Relaxed structures from a DFT study of interstitial Al in Si2ON2 (Cmc21)

They can include metastable forms and reference structures, such as a clean host or a free molecule. Learned potentials proposed many of the starting structures, and made any amorphous part.

A periodic cell (AlN32O16Si32, charge -1), relaxed in r2SCAN:
81
Lattice="8.8846 -5.5009 0 -8.8846 -5.5009 0 0 -5.5009 -9.712" pbc="T T T"
Si 2.826 -12.941 -9.701
Si -2.944 -12.836 -9.696
Si -1.526 -10.152 -9.679
Si 7.24 -10.169 -9.674
Si -2.896 -7.44 -9.659
O -0.11 -15.227 -9.495
O 0.046 -9.756 -9.445
O 4.404 -12.852 -9.345
O -4.38 -12.268 -9.269
N 2.372 -14.422 -8.954
N 1.894 -11.684 -8.977
N -7.151 -11.649 -8.962
N 2.67 -9 -8.973
N -1.837 -11.686 -8.946
N 6.917 -11.686 -8.909
N -2.446 -8.928 -8.903
N 6.247 -8.921 -8.905
Si -1.575 -11.783 -7.252
Si 1.551 -11.788 -7.296
Si -6.08 -9.062 -7.302
Si -2.925 -9.071 -7.258
Si 2.845 -9.026 -7.258
Si 1.471 -6.289 -7.307
Si 5.974 -9.026 -7.195
Si -1.644 -6.324 -7.226
O -4.505 -9.407 -7.075
O -0.007 -12.092 -6.969
O 4.407 -9.298 -6.891
O -0.081 -6.63 -6.93
N 2.479 -13.027 -6.57
N -2.48 -13.032 -6.485
N -7.026 -10.286 -6.545
N -2.009 -10.297 -6.477
N 1.914 -10.271 -6.547
N 6.857 -10.304 -6.496
N -2.581 -7.557 -6.488
N 2.419 -7.523 -6.543
Si 1.526 -10.118 -4.873
Si -6.111 -7.386 -4.883
Si 2.822 -7.371 -4.873
Si 1.463 -4.649 -4.89
Si -1.627 -10.103 -4.798
Si -2.941 -7.423 -4.801
Si 5.981 -7.363 -4.822
Si -1.68 -4.653 -4.822
O -0.038 -9.797 -4.637
O -4.53 -7.135 -4.6
O 4.399 -7.054 -4.65
O -0.108 -4.396 -4.608
N -6.651 -8.837 -4.172
N -2.002 -11.626 -4.055
N 1.884 -11.616 -4.136
N 2.458 -8.882 -4.107
N 6.338 -8.877 -4.065
N -2.073 -6.131 -4.061
N 1.91 -6.132 -4.109
N -2.453 -8.848 -4.007
O -4.578 -9.528 -2.88
Si 2.785 -3.524 -2.558
Si -7.352 -6.299 -2.456
Si 2.829 -9.055 -2.428
Si -1.614 -6.296 -2.413
Si 1.555 -6.29 -2.434
Si 7.239 -6.277 -2.385
Si -2.905 -3.55 -2.388
Si -3.097 -9.033 -2.333
O -0.059 -12.068 -2.167
O 4.404 -9.403 -2.182
O -0.027 -6.608 -2.207
N -6.376 -7.526 -1.806
N 1.88 -10.28 -1.679
N -2.568 -7.498 -1.653
N 2.488 -7.53 -1.677
N 1.943 -4.776 -1.681
N -2.088 -10.292 -1.61
N 6.334 -7.539 -1.629
N -1.938 -4.77 -1.642
Si 4.493 -4.283 -0.156
Al -5.955 -7.297 -0.045
Si -7.428 -4.654 -0.001
Si 1.595 -4.653 -0.006

A periodic cell (AlN32O16Si32, charge -3), relaxed in r2SCAN:
81
Lattice="8.8846 -5.5009 0 -8.8846 -5.5009 0 0 -5.5009 -9.712" pbc="T T T"
Si 2.848 -12.969 -9.693
Si -1.594 -10.267 -9.664
Si 7.227 -10.183 -9.68
Si -2.861 -7.481 -9.651
Si -3.068 -12.935 -9.624
Si 2.873 -7.352 -9.6
O -0.124 -15.156 -9.533
O -0.027 -9.919 -9.472
O 4.439 -12.661 -9.438
N 1.51 -6.234 -9.156
N 2.52 -8.991 -9.087
N 2.46 -14.494 -8.968
N 1.923 -11.724 -8.963
N -1.96 -11.765 -8.926
N -2.509 -9.003 -8.906
N 6.233 -9.011 -8.917
N -1.905 -6.239 -8.915
Si -4.794 -12.145 -7.71
Si 1.715 -6.316 -7.405
Si 1.519 -11.83 -7.278
Si -6.048 -9.105 -7.281
Al 2.982 -9.139 -7.333
Si -1.64 -11.916 -7.248
Si 6.005 -9.179 -7.21
Si -2.872 -9.116 -7.228
Si -1.437 -6.399 -7.241
O -0.051 -12.182 -7.082
O 0.119 -6.727 -6.988
O -4.457 -9.133 -6.924
O 4.544 -9.667 -6.782
N 2.413 -13.089 -6.527
N -2.01 -10.401 -6.474
N 1.842 -10.36 -6.512
N -7.026 -10.284 -6.528
N -2.371 -7.639 -6.475
N 2.589 -7.532 -6.477
N -1.828 -4.895 -6.494
N 6.549 -7.736 -6.395
Si 1.53 -10.218 -4.87
Si -6.048 -7.448 -4.87
Si -1.621 -10.245 -4.808
Si -2.873 -7.48 -4.838
Si 2.873 -7.473 -4.827
Si 6.034 -7.538 -4.795
Si -1.551 -4.758 -4.807
Si 1.573 -4.711 -4.85
O -4.453 -7.137 -4.666
O -0.053 -9.921 -4.551
O 4.46 -7.239 -4.519
O 0.007 -4.439 -4.486
N 1.928 -11.712 -4.087
N -6.403 -8.956 -4.101
N -2.539 -8.994 -4.061
N 2.434 -8.964 -4.085
N 1.984 -6.209 -4.084
N -2.01 -11.743 -4.047
N 6.406 -9.032 -4.024
N -1.969 -6.257 -4.041
Si -2.913 -9.118 -2.377
Si 2.821 -9.118 -2.426
Si -7.36 -6.363 -2.411
Si -1.588 -6.436 -2.362
Si 1.577 -6.356 -2.43
Si 7.242 -6.391 -2.383
Si -2.898 -3.678 -2.372
Si 2.8 -3.554 -2.396
O -0.068 -12.154 -2.22
O 4.398 -9.456 -2.183
O -4.499 -9.389 -2.18
O 0.009 -6.704 -2.201
N 1.842 -10.308 -1.707
N -6.529 -7.608 -1.659
N 2.504 -7.596 -1.665
N 1.904 -4.858 -1.7
N -2.075 -10.421 -1.622
N -2.395 -7.707 -1.58
N 6.373 -7.667 -1.616
N -1.991 -4.919 -1.618
O -4.482 -6.809 -0.504
Si -7.468 -4.671 -0.042
Si 1.567 -4.692 -0.02

A periodic cell (AlN32O16Si32, charge -2, atomic moments summing to 0.5 μB), relaxed in r2SCAN:
81
Lattice="8.8846 -5.5009 0 -8.8846 -5.5009 0 0 -5.5009 -9.712" pbc="T T T"
Si 2.841 -12.953 -9.689
Si -1.614 -10.266 -9.68
Si 7.232 -10.214 -9.691
Si -2.884 -7.496 -9.671
Si 2.969 -7.41 -9.599
O -0.097 -15.278 -9.491
O -0.045 -9.928 -9.478
O 4.428 -12.649 -9.443
N 2.517 -9 -9.081
N 1.911 -11.716 -8.958
N 1.722 -6.212 -9.012
N 2.458 -14.469 -8.944
N -1.99 -11.772 -8.93
N 6.948 -11.755 -8.927
N -2.546 -9.019 -8.919
N 6.258 -9 -8.939
Si -4.762 -12.155 -7.609
Si -1.628 -11.909 -7.256
Si 1.515 -11.813 -7.272
Si -6.072 -9.069 -7.258
Al 2.957 -9.129 -7.331
Si -1.537 -6.4 -7.25
Si 1.55 -6.303 -7.296
Si 5.997 -9.169 -7.23
Si -2.908 -9.13 -7.238
O -0.05 -12.198 -7.085
O 0.02 -6.753 -6.968
O -4.489 -9.166 -6.905
O 4.53 -9.637 -6.802
N 2.409 -13.064 -6.506
N -2.003 -10.396 -6.494
N -7.05 -10.273 -6.516
N 1.821 -10.34 -6.504
N -2.444 -7.64 -6.492
N 2.573 -7.467 -6.508
N -1.849 -4.884 -6.515
N 6.517 -7.717 -6.426
Si 1.517 -10.207 -4.857
Si -1.621 -10.25 -4.824
Si -2.895 -7.484 -4.843
Si 6.03 -7.536 -4.807
Si -6.052 -7.423 -4.848
Si 2.868 -7.45 -4.828
Si -1.559 -4.752 -4.828
Si 1.567 -4.679 -4.824
O -4.462 -7.116 -4.633
O -0.063 -9.908 -4.541
O 4.456 -7.227 -4.544
O -0.005 -4.42 -4.5
N -1.992 -11.757 -4.06
N 1.922 -11.694 -4.064
N -2.559 -9.01 -4.093
N -6.406 -8.933 -4.083
N 2.422 -8.943 -4.089
N -1.955 -6.262 -4.079
N 1.988 -6.186 -4.089
N 6.394 -9.034 -4.045
Si -2.896 -9.144 -2.412
Si 2.821 -9.113 -2.424
Si -7.349 -6.361 -2.388
Si -1.551 -6.424 -2.413
Si 7.257 -6.407 -2.392
Si 1.6 -6.344 -2.429
Si -2.903 -3.686 -2.391
Si 2.816 -3.544 -2.383
O -0.054 -12.161 -2.18
O 4.395 -9.464 -2.197
O -4.481 -9.374 -2.175
O 0.034 -6.681 -2.217
N 1.868 -10.316 -1.668
N 2.507 -7.592 -1.662
N 1.919 -4.848 -1.695
N -2.062 -10.434 -1.635
N -2.307 -7.736 -1.649
N 6.372 -7.678 -1.631
N -6.506 -7.597 -1.626
N -1.996 -4.934 -1.638
O -4.4 -6.918 -0.505
Si -2.935 -7.473 -0.038
Si -7.41 -4.681 0
Si 1.554 -4.691 -0.02

A periodic cell (AlN64O32Si64, charge +3), relaxed in r2SCAN:
161
Lattice="-8.8846 0 9.712 8.8846 0 9.712 -8.8846 11.0019 0" pbc="T T T"
N -6.401 7.584 0.762
Si -1.613 4.636 2.438
Si -6.013 7.421 2.433
Si -10.444 10.178 2.444
Si -7.325 10.179 2.444
Si -2.911 1.899 2.453
O -4.438 7.068 2.68
O -8.884 9.852 2.73
N -1.936 0.696 3.179
N 1.937 0.696 3.18
N -2.538 3.433 3.181
N -6.935 6.181 3.202
N -6.367 8.947 3.168
Si -1.571 0.832 4.866
Si 1.572 0.832 4.867
Si -6.051 3.571 4.856
Si -2.914 3.583 4.879
Si -7.326 6.337 4.865
Si -1.574 6.32 4.855
Si -11.759 9.085 4.85
Si -6.009 9.086 4.85
O 0 1.175 5.099
O -4.484 3.932 5.119
O -8.884 6.696 5.126
O -4.438 9.406 5.102
N -6.385 2.052 5.598
N -2.523 2.068 5.606
N 2.524 2.069 5.607
N -7.04 4.785 5.639
N -1.95 4.812 5.597
N -6.371 7.563 5.603
N -2.504 7.557 5.597
N -10.822 10.317 5.608
N -6.946 10.318 5.609
Si -5.994 1.887 7.25
Si -2.861 1.915 7.29
Si 2.863 1.915 7.29
Si -7.286 4.666 7.319
Si -1.57 4.67 7.279
Si 1.571 4.671 7.28
Si -11.781 7.439 7.266
Si -5.987 7.439 7.266
Si -2.861 7.415 7.281
Si -10.452 10.165 7.285
Si -7.316 10.166 7.285
Si -1.565 10.16 7.272
O -4.437 1.582 7.547
O 4.438 1.582 7.547
O 0 4.331 7.503
O -4.433 7.08 7.537
O -8.884 9.819 7.537
N -6.962 0.69 8.03
N -1.932 0.677 8.036
N 1.933 0.678 8.037
N -6.369 3.402 8.036
N -2.508 3.435 8.037
N 2.509 3.436 8.037
O -8.884 4.274 7.968
N -10.823 6.189 8.023
N -6.944 6.189 8.024
N -1.933 6.18 8.034
N 1.934 6.181 8.035
N -11.404 8.931 8.041
N -6.364 8.932 8.041
N -2.49 8.931 8.034
Si -1.571 0.817 9.712
Si 1.572 0.817 9.713
Si -7.283 0.878 9.69
Si 7.284 0.878 9.689
Si -5.914 3.542 9.674
Si 5.915 3.541 9.674
Si -2.829 3.591 9.717
Si 2.831 3.592 9.717
Si -1.561 6.34 9.709
Si 1.562 6.341 9.709
Si -10.462 6.382 9.675
Si -7.305 6.382 9.676
Si -14.945 9.092 9.711
Si -11.803 9.091 9.707
Si -5.964 9.092 9.707
Si -2.823 9.091 9.71
O -8.884 1.682 9.865
Al -8.884 3.706 9.949
O 0.001 1.125 9.979
O -4.415 3.984 9.989
O 4.417 3.984 9.989
O -8.884 6.627 9.965
O 0 6.687 9.953
O -13.373 9.431 9.977
O -4.395 9.43 9.977
N -10.641 4.686 10.353
N -7.126 4.687 10.353
N -15.935 10.357 10.447
N -1.832 10.357 10.447
N -6.342 2.08 10.474
N -2.501 2.07 10.46
N 2.502 2.071 10.461
N 6.343 2.079 10.474
N -1.92 4.831 10.471
N 1.922 4.832 10.472
N -11.425 7.539 10.454
N -6.342 7.539 10.455
N -2.483 7.583 10.474
N -10.848 10.304 10.461
N -6.92 10.305 10.461
O -8.884 4.131 12.037
Si -2.838 1.919 12.141
Si 2.84 1.92 12.141
Si -1.562 4.681 12.146
Si 1.563 4.682 12.146
Si -11.762 7.42 12.142
Si -6.006 7.421 12.143
Si -2.871 7.421 12.144
Si -10.452 10.159 12.128
Si -7.316 10.16 12.129
Si -5.973 1.9 12.165
Si -7.27 4.637 12.151
O -4.413 1.586 12.395
O 4.414 1.586 12.395
O 0.001 4.356 12.413
O -4.446 7.068 12.393
O -8.884 9.813 12.359
N -1.922 0.669 12.885
N 1.923 0.67 12.885
N -6.345 3.433 12.894
N -2.481 3.431 12.897
N 2.483 3.432 12.897
N -10.781 6.156 12.851
N -6.986 6.157 12.852
N -1.948 6.181 12.914
N -11.377 8.915 12.889
N -6.391 8.916 12.89
N -2.516 8.946 12.88
Si -1.56 0.812 14.557
Si 1.561 0.812 14.557
Si -5.97 3.583 14.592
Si -2.832 3.57 14.568
Si -7.308 6.321 14.568
Si -1.557 6.337 14.577
Si -11.755 9.075 14.563
Si -6.012 9.076 14.564
O 0.001 1.157 14.833
O -4.399 3.931 14.83
O -8.884 6.631 14.781
O -4.445 9.406 14.814
N -2.498 2.051 15.31
N -6.932 4.812 15.31
N -6.38 7.559 15.31
N -2.513 7.562 15.315
N -10.821 10.311 15.318
N -6.946 10.312 15.318
N -1.843 4.784 15.351
Si -2.889 1.887 16.961
Si -1.597 4.665 17.031
Si -6.022 7.416 16.994
Si -7.318 10.161 16.985
O -4.451 7.08 17.249
O -8.884 9.855 17.257
N -1.922 0.689 17.742
N -2.514 3.402 17.747
N -6.393 8.933 17.747

A periodic cell (AlN64O32Si64, charge +1), relaxed in r2SCAN:
161
Lattice="-8.8846 0 9.712 8.8846 0 9.712 -8.8846 11.0019 0" pbc="T T T"
N -6.395 7.565 0.749
Al 0.002 2.138 2.122
Si -2.909 1.931 2.431
Si -1.597 4.732 2.446
Si -6.034 7.413 2.422
Si -7.293 10.153 2.422
O -8.884 9.899 2.639
O -4.465 7.11 2.663
N -1.963 0.676 3.176
N 1.963 0.678 3.176
N -2.493 3.439 3.179
N -6.957 6.18 3.18
N -6.399 8.922 3.188
Si -1.585 0.817 4.87
Si 1.585 0.818 4.87
Si -6.015 3.579 4.851
Si -2.868 3.586 4.864
Si -7.316 6.325 4.856
Si -1.576 6.342 4.856
Si -11.752 9.068 4.86
Si -6.016 9.069 4.861
O 0 1.147 5.051
O -4.441 3.903 5.095
O -8.884 6.653 5.111
O -4.449 9.409 5.1
N -6.383 2.068 5.605
N -2.5 2.066 5.608
N 2.499 2.068 5.608
N -6.941 4.816 5.61
N -1.934 4.821 5.607
N -6.384 7.563 5.61
N -2.502 7.577 5.611
N -10.822 10.311 5.61
N -6.945 10.313 5.61
Si -6.009 1.927 7.272
Si -2.87 1.92 7.287
Si 2.87 1.922 7.287
Si -7.315 4.672 7.281
Si -1.568 4.67 7.282
Si 1.57 4.671 7.282
Si -11.756 7.416 7.284
Si -6.013 7.417 7.284
Si -2.873 7.415 7.277
Si -10.455 10.168 7.288
Si -7.312 10.17 7.289
Si -1.572 10.153 7.268
O -4.443 1.594 7.529
O 4.443 1.594 7.528
O -8.884 4.341 7.532
O 0.001 4.338 7.535
O -4.443 7.09 7.532
O -8.884 9.846 7.528
N -6.941 0.675 8.019
N -1.941 0.679 8.034
N 1.941 0.682 8.035
N -6.395 3.426 8.042
N -2.507 3.433 8.034
N 2.509 3.436 8.035
N -10.83 6.176 8.041
N -6.94 6.177 8.041
N -1.941 6.179 8.033
N 1.94 6.181 8.033
N -11.381 8.926 8.035
N -6.386 8.929 8.035
N -2.504 8.926 8.032
Si -7.262 0.782 9.677
Si -1.568 0.825 9.709
Si 1.57 0.826 9.709
Si 7.262 0.78 9.676
Si -11.745 3.583 9.708
Si -6.022 3.584 9.709
Si -2.873 3.574 9.71
Si 2.875 3.576 9.71
Si -10.453 6.335 9.71
Si -7.315 6.336 9.711
Si -1.57 6.32 9.704
Si 1.569 6.322 9.704
Si -14.883 9.057 9.7
Si -11.747 9.078 9.708
Si -6.02 9.079 9.708
Si -2.885 9.056 9.7
O -8.885 1.088 9.97
O 0.001 1.158 9.955
O -4.452 3.884 9.968
O 4.454 3.886 9.968
O 0 6.646 9.957
O -8.885 6.67 9.955
O -13.321 9.4 9.954
O -4.447 9.4 9.954
N -6.404 2.055 10.469
N -2.498 2.064 10.461
N 2.499 2.067 10.461
N 6.402 2.053 10.468
N -10.807 4.813 10.473
N -6.96 4.815 10.473
N -1.948 4.815 10.462
N 1.95 4.817 10.462
N -11.392 7.565 10.464
N -6.378 7.567 10.465
N -2.491 7.563 10.461
N -15.804 10.305 10.464
N -10.82 10.316 10.463
N -6.946 10.318 10.463
N -1.963 10.303 10.463
Si -5.974 1.932 12.143
Si -2.845 1.923 12.136
Si 2.846 1.925 12.137
Si -1.567 4.669 12.133
Si 1.568 4.671 12.133
Si -11.784 7.444 12.135
Si -5.985 7.446 12.135
Si -2.851 7.411 12.134
Si -10.452 10.172 12.137
Si -7.316 10.174 12.138
Si -1.591 10.151 12.135
Si -7.287 4.734 12.158
O -4.422 1.593 12.384
O 4.423 1.595 12.385
O 0.001 4.331 12.373
O -4.419 7.109 12.375
O -8.884 9.836 12.389
O -8.884 4.614 12.498
N -1.926 0.685 12.89
N 1.926 0.687 12.89
N -6.39 3.44 12.892
N -2.496 3.434 12.891
N 2.498 3.436 12.891
N -10.896 6.207 12.913
N -6.873 6.208 12.913
N -1.928 6.178 12.892
N -11.402 8.947 12.887
N -6.364 8.949 12.887
N -2.483 8.919 12.899
Si -1.568 0.827 14.565
Si 1.569 0.828 14.565
Si -6.015 3.587 14.577
Si -2.868 3.578 14.563
Si -7.308 6.344 14.569
Si -1.568 6.323 14.568
Si -11.762 9.083 14.562
Si -6.006 9.085 14.563
O 0 1.155 14.826
O -4.442 3.902 14.807
O -8.884 6.675 14.785
O -4.434 9.409 14.812
N -2.502 2.066 15.316
N -6.949 4.824 15.319
N -1.941 4.814 15.322
N -6.383 7.58 15.323
N -2.5 7.561 15.322
N -10.827 10.317 15.315
N -6.94 10.319 15.315
Si -2.875 1.925 16.983
Si -1.569 4.671 16.993
Si -6.011 7.417 16.99
Si -7.312 10.155 16.98
O -4.442 7.09 17.244
O -8.884 9.844 17.242
N -1.944 0.673 17.73
N -6.378 8.929 17.744
N -2.488 3.424 17.754

A periodic cell (AlN64O32Si64, charge -1), relaxed in r2SCAN:
161
Lattice="-8.8846 0 9.712 8.8846 0 9.712 -8.8846 11.0019 0" pbc="T T T"
Si -2.859 3.561 0.017
N -6.371 7.555 0.734
Si -2.87 1.902 2.435
Si -6.008 7.411 2.412
Si -7.299 10.168 2.414
Si -1.568 4.668 2.452
O -4.443 7.05 2.655
O -8.857 9.834 2.716
N -6.969 6.176 3.141
N -6.345 8.939 3.135
N -1.943 0.656 3.18
N 1.938 0.68 3.164
N -2.492 3.417 3.19
Si 1.566 0.829 4.836
Si -6.013 3.569 4.845
Si -7.357 6.31 4.809
Si -6.038 9.077 4.825
Si -1.571 0.817 4.853
Si -2.867 3.57 4.864
Si -1.573 6.344 4.894
Si -2.867 9.05 4.882
Si -11.744 9.075 4.869
O -0.004 1.172 5.083
O -4.441 3.875 5.103
O -8.928 6.575 5.087
O -4.456 9.341 5.101
N -6.55 7.604 5.527
N -6.392 2.063 5.607
N -2.496 2.055 5.615
N 2.499 2.059 5.604
N -6.938 4.816 5.59
N -1.955 4.816 5.627
N -10.821 10.312 5.622
N -6.949 10.334 5.567
N -2.409 7.603 5.669
O -4.512 6.893 6.873
Si -6.034 7.419 7.158
Si -6.012 1.91 7.276
Si -2.869 1.899 7.288
Si 2.865 1.905 7.281
Si -7.287 4.669 7.27
Si -1.608 4.674 7.302
Si 1.557 4.662 7.286
Si -11.743 7.41 7.305
Si -3.025 7.425 7.346
Si -7.272 10.142 7.252
Si -10.429 10.16 7.292
Si -1.577 10.159 7.277
O -4.443 1.561 7.515
O 4.445 1.617 7.531
O -8.865 4.345 7.517
O -0.023 4.379 7.548
O -8.858 9.832 7.513
N -6.293 8.922 7.9
N -6.95 0.675 8.028
N -1.942 0.66 8.046
N 1.957 0.658 8.03
N -6.361 3.426 8.03
N 2.486 3.42 8.035
N -6.913 6.181 8.028
N 1.939 6.178 8.032
N -2.544 8.96 8.025
N -2.515 3.412 8.051
N -10.803 6.172 8.056
N -2.006 6.176 8.078
N -11.363 8.92 8.05
Si -4.335 6.685 9.577
Si -7.331 0.813 9.701
Si -1.546 0.818 9.717
Si 1.564 0.803 9.711
Si 7.316 0.788 9.717
Si -6.016 3.534 9.714
Si -2.864 3.534 9.732
Si 2.873 3.558 9.706
Si -10.425 6.322 9.733
Si -7.279 6.297 9.707
Si -1.557 6.28 9.731
Si 1.577 6.32 9.706
Si -14.887 9.072 9.703
Si -11.731 9.072 9.726
Al -5.9 9.136 9.673
Si -2.934 9.08 9.701
O -8.891 1.177 9.944
O 0.004 1.236 9.901
O 4.448 3.904 9.948
O -4.441 3.673 10.041
O -8.845 6.664 9.98
O -0.001 6.661 9.967
O -13.311 9.397 9.96
O -4.341 9.666 10.199
N 1.929 4.8 10.449
N -15.841 10.301 10.445
N -1.832 10.251 10.444
N -6.412 2.036 10.465
N -2.471 2.034 10.486
N 2.516 2.05 10.46
N 6.375 2.035 10.471
N -10.807 4.806 10.482
N -6.967 4.766 10.452
N -1.899 4.762 10.48
N -6.223 7.452 10.464
N -2.536 7.525 10.511
N -11.365 7.558 10.48
N -10.788 10.304 10.478
N -7.055 10.322 10.476
Si -6.015 1.909 12.127
Si -2.871 1.896 12.144
Si 2.873 1.902 12.134
Si -7.311 4.653 12.135
Si 1.572 4.652 12.124
Si -7.343 10.175 12.125
Si -1.538 10.154 12.127
Si -1.565 4.63 12.158
Si -11.754 7.407 12.154
Si -6.006 7.414 12.17
Si -2.854 7.414 12.211
Si -10.46 10.156 12.167
O -4.445 1.577 12.383
O 4.444 1.593 12.415
O -8.88 4.342 12.41
O 0.007 4.316 12.412
O -4.43 7.143 12.494
O -8.902 9.839 12.477
N -1.95 0.668 12.908
N 1.939 0.677 12.902
N -6.382 3.417 12.889
N -2.502 3.404 12.909
N 2.509 3.424 12.882
N -1.96 6.137 12.913
N -10.825 6.176 12.92
N -6.928 6.159 12.898
N -11.408 8.921 12.903
N -6.415 8.923 12.89
N -2.446 8.917 12.92
Si -1.578 0.818 14.577
Si 1.568 0.818 14.567
Si -6.021 3.563 14.565
Si -2.884 3.556 14.58
Si -7.303 6.309 14.57
Si -1.611 6.292 14.587
Si -6.016 9.072 14.556
O -0.004 1.145 14.824
O -4.452 3.897 14.809
O -8.867 6.62 14.814
O -4.438 9.404 14.786
N -2.502 2.059 15.335
N -6.944 4.8 15.328
N -1.975 4.795 15.35
N -6.366 7.554 15.317
N -2.512 7.554 15.336
N -10.846 10.325 15.324
N -6.937 10.31 15.321
Si -2.862 1.912 17.01
Si -1.56 4.657 17.012
Si -6.004 7.413 16.994
Si -7.314 10.162 16.99
O -8.884 9.83 17.23
O -4.433 7.082 17.264
N -6.372 8.927 17.741
N -1.934 0.673 17.752
N -2.479 3.42 17.771

A periodic cell (AlN64O32Si64, charge -3), relaxed in r2SCAN:
161
Lattice="-8.8846 0 9.712 8.8846 0 9.712 -8.8846 11.0019 0" pbc="T T T"
N -6.361 7.585 0.745
Si -2.843 1.934 2.438
Si -6.007 7.455 2.425
Si -10.435 10.171 2.427
Si -7.31 10.225 2.41
O -8.875 9.812 2.623
O -4.442 7.104 2.708
N -1.934 0.678 3.19
N 1.881 0.688 3.177
N -2.447 3.439 3.184
N -6.934 6.212 3.17
N -6.375 8.964 3.16
Si 1.568 0.847 4.816
Si -7.313 6.345 4.845
Si -11.745 9.079 4.848
Si -6.015 9.114 4.833
Si -1.572 0.83 4.871
Si -6.009 3.595 4.852
Si -2.853 3.58 4.856
Si -1.567 6.32 4.873
O -0.009 1.149 5.144
O -4.429 3.928 5.056
O -8.89 6.666 5.086
O -4.436 9.412 5.096
N -6.354 2.076 5.586
N -2.513 2.065 5.61
N 2.469 2.089 5.622
N -6.946 4.836 5.585
N -1.936 4.812 5.629
N -6.385 7.598 5.579
N -2.507 7.566 5.611
N -10.834 10.318 5.619
N -6.934 10.343 5.61
Si -2.869 1.943 7.305
Si 2.861 1.939 7.276
Si -6.037 1.977 7.302
Si -1.559 4.643 7.313
Si -7.326 4.678 7.279
Si 1.6 4.704 7.278
Si -11.767 7.426 7.281
Si -6.032 7.445 7.257
Si -2.876 7.407 7.287
Si -10.463 10.173 7.292
Si -7.313 10.198 7.272
Si -1.575 10.161 7.279
O -4.451 1.636 7.514
O 4.434 1.596 7.533
O -8.918 4.393 7.468
O 0.035 4.387 7.518
O -4.457 7.121 7.505
O -8.885 9.858 7.523
N -6.97 0.676 7.966
N -1.969 0.662 8.042
N 1.928 0.706 8.037
N -6.473 3.441 8.016
N 2.528 3.458 8.039
N -7.009 6.243 7.965
N -1.944 6.174 8.042
N 1.956 6.209 8.04
N -11.381 8.924 8.046
N -2.497 8.92 8.043
N -6.381 8.961 8.02
N -2.373 3.373 8.082
N -10.889 6.171 8.052
O -4.444 4.244 9.203
Si -7.431 6.366 9.636
Si 1.559 0.844 9.708
Si 7.309 0.814 9.714
Si -7.304 0.852 9.652
Si -1.605 0.854 9.714
Si -11.719 3.591 9.732
Si 2.893 3.597 9.711
Si -1.565 6.311 9.718
Si -10.479 6.367 9.71
Si 1.583 6.353 9.708
Si -14.913 9.106 9.695
Si -11.767 9.089 9.718
Si -6.028 9.07 9.699
Si -2.878 9.066 9.717
Si -3.014 3.634 9.76
Si -5.978 3.687 9.809
O -8.896 1.121 9.92
O 0.01 6.686 9.946
O -8.961 6.913 9.864
O -13.337 9.436 9.928
O -4.452 9.399 9.945
O -0.015 1.165 9.953
O 4.47 3.913 9.979
N -7.364 4.804 10.242
N -6.349 2.047 10.289
N -6.403 7.554 10.426
N -15.85 10.325 10.432
N -6.941 10.334 10.448
N -2.56 2.068 10.459
N 2.505 2.084 10.458
N 6.401 2.071 10.475
N -10.777 4.837 10.475
N -1.886 4.8 10.454
N 1.968 4.842 10.458
N -11.454 7.565 10.473
N -2.504 7.557 10.473
N -10.825 10.318 10.462
N -1.969 10.316 10.475
Si -4.771 4.407 11.679
Al -5.885 1.936 12.047
Si -7.181 4.735 11.998
Si 2.875 1.941 12.135
Si -1.583 4.658 12.14
Si 1.585 4.702 12.131
Si -6.017 7.409 12.106
Si -10.442 10.179 12.135
Si -7.314 10.181 12.123
Si -2.876 1.925 12.158
Si -10.352 4.672 12.152
Si -11.752 7.417 12.156
Si -2.867 7.429 12.153
O 4.456 1.628 12.379
O -8.798 4.37 12.429
O 0.019 4.413 12.364
O -8.875 9.816 12.353
O -4.44 7.364 12.479
O -4.323 1.406 12.591
N -1.839 0.687 12.878
N 1.94 0.7 12.876
N -6.32 3.521 12.934
N 2.51 3.455 12.88
N -10.805 6.182 12.903
N -1.956 6.177 12.902
N -7.032 6.27 12.868
N -11.371 8.932 12.895
N -2.43 8.928 12.911
N -6.401 8.951 12.861
N -2.289 3.344 12.991
Si -7.325 6.337 14.54
Si -6.01 9.077 14.52
Si -1.539 0.826 14.556
Si 1.599 0.839 14.563
Si -2.828 3.543 14.586
Si -5.997 3.592 14.579
Si -1.58 6.324 14.568
Si -11.75 9.082 14.564
O 0.03 1.145 14.845
O -4.436 9.412 14.78
O -4.405 3.839 14.867
O -8.891 6.651 14.876
N -1.971 4.834 15.338
N -6.893 4.859 15.335
N -6.391 7.583 15.3
N -2.499 7.573 15.327
N -10.818 10.315 15.318
N -6.931 10.313 15.284
N -2.46 2.044 15.358
Si -2.871 1.909 17.009
Si -1.599 4.681 16.999
Si -6.025 7.446 16.971
Si -7.315 10.179 16.954
O -4.456 7.114 17.221
O -8.887 9.823 17.209
N -6.389 8.946 17.73
N -1.967 0.656 17.762
N -2.498 3.422 17.766
